Relaxed structures: CaSO

In CaSO, every Ca atom was replaced by Mg or Sr. Each began in the structure of CaSO, and the atoms and the lattice relaxed within its symmetry.

CaSO (Imm2), relaxed in AM05 (VASP):
{"group": "Imm2", "cell": {"a": 4.24, "b": 5.699, "c": 4.474}, "sites": [["Ca", "2a", 0, 0, 0.9208], ["O", "2b", 0, 0.5, 0.2271], ["S", "2b", 0, 0.5, 0.8521]]}

CaSO (Imm2), relaxed in r2SCAN+D3(BJ)-ATM (our DFT code):
{"group": "Imm2", "cell": {"a": 4.233, "b": 5.674, "c": 4.483}, "sites": [["Ca", "2a", 0, 0, 0.9216], ["O", "2b", 0, 0.5, 0.2263], ["S", "2b", 0, 0.5, 0.8521]]}

CaSO (Imm2), relaxed in MS1 (VASP):
{"group": "Imm2", "cell": {"a": 4.282, "b": 5.766, "c": 4.552}, "sites": [["Ca", "2a", 0, 0, 0.9237], ["O", "2b", 0, 0.5, 0.2237], ["S", "2b", 0, 0.5, 0.8526]]}

MgSO (Imm2), unstable to distortion according to a learned potential, relaxed in HSE06 (our DFT code):
{"group": "Imm2", "cell": {"a": 3.704, "b": 5.482, "c": 4.311}, "sites": [["Mg", "2a", 0, 0, 0.9247], ["O", "2b", 0, 0.5, 0.2314], ["S", "2b", 0, 0.5, 0.8439]]}

MgSO (Imm2), unstable to distortion according to a learned potential, relaxed in PBEsol (our DFT code):
{"group": "Imm2", "cell": {"a": 3.739, "b": 5.389, "c": 4.289}, "sites": [["Mg", "2a", 0, 0, 0.9234], ["O", "2b", 0, 0.5, 0.235], ["S", "2b", 0, 0.5, 0.8416]]}

MgSO (Imm2), unstable to distortion according to a learned potential, relaxed in r2SCAN (our DFT code):
{"group": "Imm2", "cell": {"a": 3.721, "b": 5.439, "c": 4.322}, "sites": [["Mg", "2a", 0, 0, 0.9242], ["O", "2b", 0, 0.5, 0.2327], ["S", "2b", 0, 0.5, 0.8431]]}

MgSO (Imm2), unstable to distortion according to a learned potential, relaxed in AM05 (VASP):
{"group": "Imm2", "cell": {"a": 3.73, "b": 5.423, "c": 4.301}, "sites": [["Mg", "2a", 0, 0, 0.924], ["O", "2b", 0, 0.5, 0.2336], ["S", "2b", 0, 0.5, 0.8424]]}

MgSO (Imm2), unstable to distortion according to a learned potential, relaxed in r2SCAN+D3(BJ)-ATM (our DFT code):
{"group": "Imm2", "cell": {"a": 3.713, "b": 5.397, "c": 4.307}, "sites": [["Mg", "2a", 0, 0, 0.9245], ["O", "2b", 0, 0.5, 0.233], ["S", "2b", 0, 0.5, 0.8425]]}

MgSO (Imm2), unstable to distortion according to a learned potential, relaxed in MS1 (VASP):
{"group": "Imm2", "cell": {"a": 3.72, "b": 5.483, "c": 4.32}, "sites": [["Mg", "2a", 0, 0, 0.9253], ["O", "2b", 0, 0.5, 0.2331], ["S", "2b", 0, 0.5, 0.8416]]}

SrSO (Imm2), unstable to distortion according to a learned potential, relaxed in HSE06 (our DFT code):
{"group": "Imm2", "cell": {"a": 4.489, "b": 6.009, "c": 4.715}, "sites": [["O", "2b", 0, 0.5, 0.2147], ["S", "2b", 0, 0.5, 0.8609], ["Sr", "2a", 0, 0, 0.9244]]}

SrSO (Imm2), unstable to distortion according to a learned potential, relaxed in PBEsol (our DFT code):
{"group": "Imm2", "cell": {"a": 4.508, "b": 5.911, "c": 4.597}, "sites": [["O", "2b", 0, 0.5, 0.2218], ["S", "2b", 0, 0.5, 0.856], ["Sr", "2a", 0, 0, 0.9222]]}

SrSO (Imm2), unstable to distortion according to a learned potential, relaxed in r2SCAN (our DFT code):
{"group": "Imm2", "cell": {"a": 4.523, "b": 5.984, "c": 4.676}, "sites": [["O", "2b", 0, 0.5, 0.2183], ["S", "2b", 0, 0.5, 0.8589], ["Sr", "2a", 0, 0, 0.9229]]}

SrSO (Imm2), unstable to distortion according to a learned potential, relaxed in AM05 (VASP):
{"group": "Imm2", "cell": {"a": 4.506, "b": 5.959, "c": 4.669}, "sites": [["O", "2b", 0, 0.5, 0.2175], ["S", "2b", 0, 0.5, 0.8582], ["Sr", "2a", 0, 0, 0.9244]]}

SrSO (Imm2), unstable to distortion according to a learned potential, relaxed in r2SCAN+D3(BJ)-ATM (our DFT code):
{"group": "Imm2", "cell": {"a": 4.516, "b": 5.944, "c": 4.649}, "sites": [["O", "2b", 0, 0.5, 0.2189], ["S", "2b", 0, 0.5, 0.8578], ["Sr", "2a", 0, 0, 0.9233]]}

SrSO (Imm2), unstable to distortion according to a learned potential, relaxed in MS1 (VASP):
{"group": "Imm2", "cell": {"a": 4.536, "b": 6.045, "c": 4.742}, "sites": [["O", "2b", 0, 0.5, 0.2163], ["S", "2b", 0, 0.5, 0.8597], ["Sr", "2a", 0, 0, 0.924]]}

SrSO (Imm2), held on the lattice of CaSO, relaxed in HSE06 (our DFT code):
{"group": "Imm2", "cell": {"a": 4.225, "b": 5.754, "c": 4.527}, "sites": [["O", "2b", 0, 0.5, 0.2157], ["S", "2b", 0, 0.5, 0.8534], ["Sr", "2a", 0, 0, 0.9309]]}

SrSO (Imm2), held on the lattice of CaSO, relaxed in PBEsol (our DFT code):
{"group": "Imm2", "cell": {"a": 4.239, "b": 5.655, "c": 4.428}, "sites": [["O", "2b", 0, 0.5, 0.2222], ["S", "2b", 0, 0.5, 0.8491], ["Sr", "2a", 0, 0, 0.9288]]}

SrSO (Imm2), held on the lattice of CaSO, relaxed in r2SCAN (our DFT code):
{"group": "Imm2", "cell": {"a": 4.241, "b": 5.714, "c": 4.506}, "sites": [["O", "2b", 0, 0.5, 0.2177], ["S", "2b", 0, 0.5, 0.8518], ["Sr", "2a", 0, 0, 0.9305]]}

SrSO (Imm2), held on the lattice of CaSO, relaxed in AM05 (VASP):
{"group": "Imm2", "cell": {"a": 4.239, "b": 5.7, "c": 4.477}, "sites": [["O", "2b", 0, 0.5, 0.2188], ["S", "2b", 0, 0.5, 0.8506], ["Sr", "2a", 0, 0, 0.9306]]}

SrSO (Imm2), held on the lattice of CaSO, relaxed in r2SCAN+D3(BJ)-ATM (our DFT code):
{"group": "Imm2", "cell": {"a": 4.233, "b": 5.675, "c": 4.483}, "sites": [["O", "2b", 0, 0.5, 0.2183], ["S", "2b", 0, 0.5, 0.851], ["Sr", "2a", 0, 0, 0.9307]]}

SrSO (Imm2), held on the lattice of CaSO, relaxed in MS1 (VASP):
{"group": "Imm2", "cell": {"a": 4.282, "b": 5.767, "c": 4.551}, "sites": [["O", "2b", 0, 0.5, 0.2171], ["S", "2b", 0, 0.5, 0.8523], ["Sr", "2a", 0, 0, 0.9306]]}
